Relaxed structures: NbWS4

A uniaxial stress strained NbWS4 along [11-20]. Positive strain is tensile. The atoms and the rest of the lattice relaxed, so that the only stress is the imposed one.

NbWS4 (P-6m2), -1% uniaxial strain along [11-20], relaxed in PBE+D3(BJ) (VASP):
{"group": "Amm2", "cell": {"a": 12.003, "b": 3.192, "c": 5.598}, "sites": [["Nb", "2a", 0, 0, 0], ["S", "4c", 0.1329, 0, 0.6678], ["S", "4c", 0.3707, 0, 0.999], ["W", "2b", 0.5, 0, 0.6664]]}

NbWS4 (P-6m2), +1% uniaxial strain along [11-20], relaxed in PBE+D3(BJ) (VASP):
{"group": "Amm2", "cell": {"a": 11.985, "b": 3.257, "c": 5.568}, "sites": [["Nb", "2a", 0, 0, 0.9998], ["S", "4c", 0.1325, 0, 0.3343], ["S", "4c", 0.3712, 0, 0.9991], ["W", "2b", 0.5, 0, 0.3333]]}

NbWS4 (P-6m2), +2% uniaxial strain along [11-20], relaxed in PBE+D3(BJ) (VASP):
{"group": "Amm2", "cell": {"a": 11.975, "b": 3.289, "c": 5.551}, "sites": [["Nb", "2a", 0, 0, 0.9996], ["S", "4c", 0.1322, 0, 0.3353], ["S", "4c", 0.3714, 0, 0.9983], ["W", "2b", 0.5, 0, 0.3332]]}

NbWS4 (P-6m2), +2% uniaxial strain along [11-20], other dimensions held, relaxed in PBE+D3(BJ) (VASP):
{"group": "Amm2", "cell": {"a": 11.992, "b": 3.289, "c": 5.585}, "sites": [["Nb", "2a", 0, 0, 0.9997], ["S", "4c", 0.1318, 0, 0.3348], ["S", "4c", 0.3719, 0, 0.9987], ["W", "2b", 0.5, 0, 0.3332]]}
